Relaxed structures: CoNiSi4

One point defect at a time was put into CoNiSi4: Ni-on-Si antisite (10-fold site); Co vacancy. The perfect cell has 24 atoms. Its lattice was held, and the atoms relaxed.

A neutral Ni-on-Si antisite (10-fold site) in CoNiSi4 (R-3m), 24-atom cell, relaxed in PBEsol (VASP):
{"group": "R3m", "cell": {"a": 7.542, "c": 18.486}, "sites": [["Co", "3a", 0, 0, 0.5006], ["Co", "9b", 0.1697, 0.3394, 0.8321], ["Ni", "3a", 0, 0, 0.0032], ["Ni", "3a", 0, 0, 0.8752], ["Ni", "9b", 0.0006, 0.5003, 0.9998], ["Si", "3a", 0, 0, 0.1272], ["Si", "3a", 0, 0, 0.377], ["Si", "3a", 0, 0, 0.6232], ["Si", "9b", 0.0009, 0.5004, 0.3763], ["Si", "9b", 0.0069, 0.5035, 0.6217], ["Si", "9b", 0.1668, 0.3336, 0.2066], ["Si", "9b", 0.1691, 0.3381, 0.4614]]}

A neutral Co vacancy in CoNiSi4 (R-3m), 24-atom cell, relaxed in PBEsol (VASP):
{"group": "R-3m", "cell": {"a": 7.542, "c": 18.486}, "sites": [["Co", "9e", 0, 0.5, 0], ["Ni", "3b", 0, 0, 0.5], ["Ni", "9d", 0, 0.5, 0.5], ["Si", "6c", 0, 0, 0.1165], ["Si", "6c", 0, 0, 0.374], ["Si", "18h", 0.0004, 0.5002, 0.1236], ["Si", "18h", 0.0029, 0.5014, 0.627]]}
